Relaxed structures: RbAu

In RbAu, every Rb atom was replaced by Li or Cs. Each began in the structure of RbAu, and the atoms and the lattice relaxed within its symmetry.

RbAu (Pm-3m), relaxed in PBE (VASP):
{"group": "Pm-3m", "cell": {"a": 4.194}, "sites": [["Au", "1a", 0, 0, 0], ["Rb", "1b", 0.5, 0.5, 0.5]]}

RbAu (Pm-3m), relaxed in LDA (GPAW):
{"group": "Pm-3m", "cell": {"a": 3.909}, "sites": [["Au", "1a", 0, 0, 0], ["Rb", "1b", 0.5, 0.5, 0.5]]}

LiAu (Pm-3m), unstable to distortion according to a learned potential, relaxed in PBE (VASP):
{"group": "Pm-3m", "cell": {"a": 3.119}, "sites": [["Au", "1a", 0, 0, 0], ["Li", "1b", 0.5, 0.5, 0.5]]}

LiAu (Pm-3m), unstable to distortion according to a learned potential, relaxed in LDA (GPAW):
{"group": "Pm-3m", "cell": {"a": 3.032}, "sites": [["Au", "1a", 0, 0, 0], ["Li", "1b", 0.5, 0.5, 0.5]]}

CsAu (Pm-3m), relaxed in PBE (VASP):
{"group": "Pm-3m", "cell": {"a": 4.374}, "sites": [["Au", "1a", 0, 0, 0], ["Cs", "1b", 0.5, 0.5, 0.5]]}

CsAu (Pm-3m), held on the lattice of RbAu, relaxed in PBE (VASP):
{"group": "Pm-3m", "cell": {"a": 4.194}, "sites": [["Au", "1a", 0, 0, 0], ["Cs", "1b", 0.5, 0.5, 0.5]]}

CsAu (Pm-3m), held on the lattice of RbAu, relaxed in LDA (GPAW):
{"group": "Pm-3m", "cell": {"a": 3.909}, "sites": [["Au", "1a", 0, 0, 0], ["Cs", "1b", 0.5, 0.5, 0.5]]}

CsAu (Pm-3m), held on the lattice of RbAu, relaxed in r2SCAN (GPAW):
{"group": "Pm-3m", "cell": {"a": 4.1}, "sites": [["Au", "1a", 0, 0, 0], ["Cs", "1b", 0.5, 0.5, 0.5]]}
